Relaxed structures: Ag9In5

The amount of Al in Ag9In5 was varied, by putting it in place of one In atom (site 2 of 5) in cells of 42 and 14 atoms. In each cell the atoms and the lattice relaxed.

Ag9In5 (P3m1), relaxed in r2SCAN:
{"group": "P3m1", "cell": {"a": 3.049, "c": 35.222}, "sites": [["Ag", "1a", 0, 0, 0.2536], ["Ag", "1a", 0, 0, 0.3829], ["Ag", "1a", 0, 0, 0.697], ["Ag", "1a", 0, 0, 0.8263], ["Ag", "1a", 0, 0, 0.9554], ["Ag", "1c", "2/3", "1/3", 0.0201], ["Ag", "1c", "2/3", "1/3", 0.3183], ["Ag", "1c", "2/3", "1/3", 0.7617], ["Ag", "1c", "2/3", "1/3", 0.8909], ["In", "1a", 0, 0, 0.0917], ["In", "1a", 0, 0, 0.5401], ["In", "1c", "2/3", "1/3", 0.1821], ["In", "1c", "2/3", "1/3", 0.4537], ["In", "1c", "2/3", "1/3", 0.6263]]}

Ag9In5 (P3m1), relaxed in PBEsol:
{"group": "P3m1", "cell": {"a": 3.016, "c": 34.657}, "sites": [["Ag", "1a", 0, 0, 0.2529], ["Ag", "1a", 0, 0, 0.3829], ["Ag", "1a", 0, 0, 0.6966], ["Ag", "1a", 0, 0, 0.8264], ["Ag", "1a", 0, 0, 0.956], ["Ag", "1c", "2/3", "1/3", 0.021], ["Ag", "1c", "2/3", "1/3", 0.3179], ["Ag", "1c", "2/3", "1/3", 0.7616], ["Ag", "1c", "2/3", "1/3", 0.8913], ["In", "1a", 0, 0, 0.0923], ["In", "1a", 0, 0, 0.5398], ["In", "1c", "2/3", "1/3", 0.1816], ["In", "1c", "2/3", "1/3", 0.4535], ["In", "1c", "2/3", "1/3", 0.626]]}

Ag9In5 (P3m1), relaxed in HSE06:
{"group": "P3m1", "cell": {"a": 3.053, "c": 36.186}, "sites": [["Ag", "1a", 0, 0, 0.2528], ["Ag", "1a", 0, 0, 0.3821], ["Ag", "1a", 0, 0, 0.6979], ["Ag", "1a", 0, 0, 0.8269], ["Ag", "1a", 0, 0, 0.956], ["Ag", "1c", "2/3", "1/3", 0.0203], ["Ag", "1c", "2/3", "1/3", 0.3175], ["Ag", "1c", "2/3", "1/3", 0.7622], ["Ag", "1c", "2/3", "1/3", 0.8913], ["In", "1a", 0, 0, 0.0915], ["In", "1a", 0, 0, 0.5394], ["In", "1c", "2/3", "1/3", 0.1824], ["In", "1c", "2/3", "1/3", 0.4514], ["In", "1c", "2/3", "1/3", 0.6282]]}

Al substituting for In (site 2 of 5) in Ag9In5 (P3m1), 6.67% Al, relaxed in r2SCAN:
{"group": "P31m", "cell": {"a": 5.259, "c": 35.229}, "sites": [["Ag", "1a", 0, 0, 0.1075], ["Ag", "1a", 0, 0, 0.2369], ["Ag", "1a", 0, 0, 0.6846], ["Ag", "1a", 0, 0, 0.9783], ["Ag", "2b", "1/3", "2/3", 0.1075], ["Ag", "2b", "1/3", "2/3", 0.2372], ["Ag", "2b", "1/3", "2/3", 0.6847], ["Ag", "2b", "1/3", "2/3", 0.9777], ["Ag", "3c", 0, 0.331, 0.3019], ["Ag", "3c", 0, 0.3311, 0.6198], ["Ag", "3c", 0, 0.3321, 0.7497], ["Ag", "3c", 0, 0.3335, 0.1723], ["Ag", "3c", 0, 0.3345, 0.0427], ["Al", "1a", 0, 0, 0.8104], ["In", "1a", 0, 0, 0.3755], ["In", "1a", 0, 0, 0.5455], ["In", "2b", "1/3", "2/3", 0.3718], ["In", "2b", "1/3", "2/3", 0.5501], ["In", "2b", "1/3", "2/3", 0.8215], ["In", "3c", 0, 0.3319, 0.9063], ["In", "3c", 0, 0.3336, 0.4607]]}

Al substituting for In (site 2 of 5) in Ag9In5 (P3m1), 6.67% Al, relaxed in PBEsol:
{"group": "P31m", "cell": {"a": 5.204, "c": 34.593}, "sites": [["Ag", "1a", 0, 0, 0.1068], ["Ag", "1a", 0, 0, 0.2372], ["Ag", "1a", 0, 0, 0.685], ["Ag", "1a", 0, 0, 0.9767], ["Ag", "2b", "1/3", "2/3", 0.1069], ["Ag", "2b", "1/3", "2/3", 0.2373], ["Ag", "2b", "1/3", "2/3", 0.6853], ["Ag", "2b", "1/3", "2/3", 0.9762], ["Ag", "3c", 0, 0.3303, 0.7508], ["Ag", "3c", 0, 0.3327, 0.3026], ["Ag", "3c", 0, 0.3332, 0.6199], ["Ag", "3c", 0, 0.3333, 0.172], ["Ag", "3c", 0, 0.3344, 0.0417], ["Al", "1a", 0, 0, 0.8131], ["In", "1a", 0, 0, 0.3741], ["In", "1a", 0, 0, 0.5481], ["In", "2b", "1/3", "2/3", 0.3734], ["In", "2b", "1/3", "2/3", 0.5492], ["In", "2b", "1/3", "2/3", 0.8217], ["In", "3c", 0, 0.3312, 0.9048], ["In", "3c", 0, 0.3334, 0.4612]]}

Al substituting for In (site 2 of 5) in Ag9In5 (P3m1), 6.67% Al, relaxed in HSE06:
{"group": "P31m", "cell": {"a": 5.303, "c": 35.293}, "sites": [["Ag", "1a", 0, 0, 0.0242], ["Ag", "1a", 0, 0, 0.3148], ["Ag", "1a", 0, 0, 0.7625], ["Ag", "1a", 0, 0, 0.8935], ["Ag", "2b", "1/3", "2/3", 0.0247], ["Ag", "2b", "1/3", "2/3", 0.3143], ["Ag", "2b", "1/3", "2/3", 0.7624], ["Ag", "2b", "1/3", "2/3", 0.8935], ["Ag", "3c", 0, 0.6656, 0.959], ["Ag", "3c", 0, 0.6667, 0.38], ["Ag", "3c", 0, 0.6667, 0.8279], ["Ag", "3c", 0, 0.6673, 0.6969], ["Ag", "3c", 0, 0.6715, 0.2487], ["Al", "1a", 0, 0, 0.1853], ["In", "1a", 0, 0, 0.4522], ["In", "1a", 0, 0, 0.6251], ["In", "2b", "1/3", "2/3", 0.1784], ["In", "2b", "1/3", "2/3", 0.4508], ["In", "2b", "1/3", "2/3", 0.6259], ["In", "3c", 0, 0.6666, 0.5386], ["In", "3c", 0, 0.6689, 0.0963]]}

Al substituting for In (site 2 of 5) in Ag9In5 (P3m1), 20% Al, relaxed in r2SCAN:
14
Lattice="3.0366 0 0 -1.5183 2.6297 0 0 0 34.1845" pbc="T T T"
Ag 1.518 0.877 1.09
In 0 0 3.57
Al 1.518 0.877 6.056
Ag 0 0 8.183
Ag 1.518 0.877 10.498
Ag 0 0 12.788
In 1.518 0.877 15.284
In 0 0 18.314
In 1.518 0.877 21.367
Ag 0 0 23.863
Ag 1.518 0.877 26.147
Ag 0 0 28.429
Ag 1.518 0.877 30.711
Ag 0 0 32.991

Al substituting for In (site 2 of 5) in Ag9In5 (P3m1), 20% Al, relaxed in PBEsol:
14
Lattice="3.0079 0 0 -1.5039 2.6049 0 0 0 33.6741" pbc="T T T"
Ag 1.504 0.868 1.072
In 0 0 3.498
Al 1.504 0.868 5.974
Ag 0 0 8.077
Ag 1.504 0.868 10.362
Ag 0 0 12.623
In 1.504 0.868 15.068
In 0 0 18.048
In 1.504 0.868 21.043
Ag 0 0 23.488
Ag 1.504 0.868 25.743
Ag 0 0 27.993
Ag 1.504 0.868 30.241
Ag 0 0 32.49

Al substituting for In (site 2 of 5) in Ag9In5 (P3m1), 20% Al, relaxed in HSE06:
14
Lattice="3.0692 0 0 -1.5346 2.658 0 0 0 34.4663" pbc="T T T"
Ag 1.535 0.886 1.203
In 0 0 3.626
Al 1.535 0.886 6.043
Ag 0 0 8.139
Ag 1.535 0.886 10.473
Ag 0 0 12.782
In 1.535 0.886 15.286
In 0 0 18.451
In 1.535 0.886 21.615
Ag 0 0 24.1
Ag 1.535 0.886 26.412
Ag 0 0 28.725
Ag 1.535 0.886 31.047
Ag 0 0 33.362
